Crystal record: WNi (Pm-3m)

WNi was derived from WMo (P4/mmm; itself made from W by substitution) by replacing Mo by Ni.

Method
We optimised the atoms and lattice with plane-wave PBEsol, keeping the symmetry. For comparison we relaxed it with the machine-learned potential PET-OMat-S.

Computing times, on virtual CPUs of a shared Intel Xeon (Granite Rapids) server
Method | k-points | One run
PBEsol | 11×11×11 | 6.2 s on 1 CPU
r2SCAN | 11×11×11 | 20 s on 1 CPU
PET-OMat-S | n/a | under 1 s on 1 CPU
One run is the wall time to compute the 2-atom cell from scratch, at fixed geometry with those k-points, plus any analysis of its bands, orbitals and charges, which differs between methods.

A machine-learned potential finds that this structure, once disturbed, distorts and gains at least 239 meV per atom. PBEsol: This metal's phonons change too much with the k-mesh or smearing to give. The properties listed below are for a state with no moment on Ni. The plasma energy is the unscreened one, from the bands' slopes on the Fermi surface, which was sampled on a fine grid of its own, and not on the k-mesh. It is not the plasmon's energy, which is shifted by transitions between bands. Among metals that have been measured, Drude fits to optical data mostly come within 10% of such values for simple and noble metals. They are up to about 40% lower for transition metals and their compounds, and lower still for strongly correlated ones. Spin-orbit coupling can matter with W: in tests on metals with 5d elements, it lowered the plasma energy by 5% typically and 17% at most. The product ρλ of resistivity and mean free path follows from the Fermi surface alone, which was sampled on a fine grid of its own, and not on the k-mesh. It assumes one mean free path λ for all electrons, and gives neither ρ nor λ by itself. The smaller it is, the less resistivity a thin film's or wire's surfaces add. As a guide to real films it is rough: among metals that have been measured, fits to resistivity against thickness match it for some, and are larger for most, at times tenfold. Spin-orbit coupling can matter with W: in tests on W and Pt, it raised ρλ by 10 to 25%.

Properties
Property | PBEsol | PET-OMat-S
Formation energy (eV/atom) | 0.318 | 0.326
Volume per atom (Å³) | 13.06 | 13.48
Drude plasma energy (mean over directions), in eV | 6.41 | n/a
Resistivity times mean free path, ρλ (mean over directions), in 10⁻¹⁶ Ω m² | 4.92 | n/a

It has no band gap in PBEsol, and the states at the Fermi level are mainly W d and Ni d.

Stability
At 0 K, PBEsol finds it unstable against strain. In PBEsol it is unstable against its elements.

Structure
The crystal is cubic (Pm-3m). Its primitive cell in JSON:
{"lattice_angstrom": [[2.967, 0.0, 0.0], [0.0, 2.967, 0.0], [0.0, 0.0, 2.967]], "species": ["Ni", "W"], "fractional": [[0.0, 0.0, 0.0], [0.5, 0.5, 0.5]]}